Relaxed structures: CoPt

Films of CoPt with (001) faces were cut to different thicknesses. Each has the bulk's composition, and bare surfaces. Indices refer to the conventional cell of the ordered crystal (C2/m). On the cubic axes of the simpler crystal in which Co and Pt aren't told apart, (001) is of the type {311}. The in-plane lattice was held at the bulk's, and all atoms relaxed.

CoPt (C2/m), spin-polarized, relaxed in PBEsol (VASP):
{"group": "C2/m", "cell": {"a": 8.777, "b": 2.665, "c": 4.514, "beta": 101.83}, "sites": [["Co", "4i", 0.132, 0, 0.371], ["Pt", "4i", 0.1195, 0.5, 0.8522]]}

The (001) surface of CoPt (C2/m), 4.4 Å film, spin-polarized, relaxed in PBEsol (VASP):
4
Lattice="2.665 0 0 -1.3325 4.3894 0 0 0 16.1151" pbc="T T F"
Pt 0 3.224 6.619
Co 0 0.853 7.424
Co 1.332 2.616 8.691
Pt 1.332 0.245 9.497

The (001) surface of CoPt (C2/m), 8.8 Å film, spin-polarized, relaxed in PBEsol (VASP):
8
Lattice="2.665 0 0 -1.3325 4.3894 0 0 0 20.5384" pbc="T T F"
Pt 0 3.241 6.592
Co 0 0.839 7.443
Co 1.332 2.63 8.635
Pt 1.332 0.266 9.613
Pt 0 2.282 10.926
Co 1.332 4.307 11.903
Co 1.332 1.709 13.095
Pt 0 3.696 13.946

The (001) surface of CoPt (C2/m), 13.3 Å film, spin-polarized, relaxed in PBEsol (VASP):
12
Lattice="2.665 0 0 -1.3325 4.3894 0 0 0 24.9618" pbc="T T F"
Pt 0 3.244 6.594
Co 0 0.839 7.452
Co 1.332 2.629 8.629
Pt 1.332 0.268 9.615
Pt 0 2.288 10.924
Co 1.332 4.286 11.905
Co 1.332 1.731 13.057
Pt 0 3.728 14.038
Pt 0 1.359 15.347
Co 1.332 3.388 16.333
Co 1.332 0.788 17.51
Pt 0 2.772 18.368

The (001) surface of CoPt (C2/m), 17.7 Å film, spin-polarized, relaxed in PBEsol (VASP):
16
Lattice="2.665 0 0 -1.3325 4.3894 0 0 0 29.3851" pbc="T T F"
Pt 0 3.24 6.591
Co 0 0.835 7.452
Co 1.332 2.629 8.627
Pt 1.332 0.269 9.617
Pt 0 2.29 10.925
Co 1.332 4.289 11.908
Co 1.332 1.731 13.054
Pt 0 3.733 14.039
Pt 0 1.363 15.346
Co 1.332 3.365 16.331
Co 1.332 0.807 17.477
Pt 0 2.806 18.46
Pt 0 0.438 19.769
Co 1.332 2.467 20.758
Co 0 4.261 21.933
Pt 0 1.855 22.794
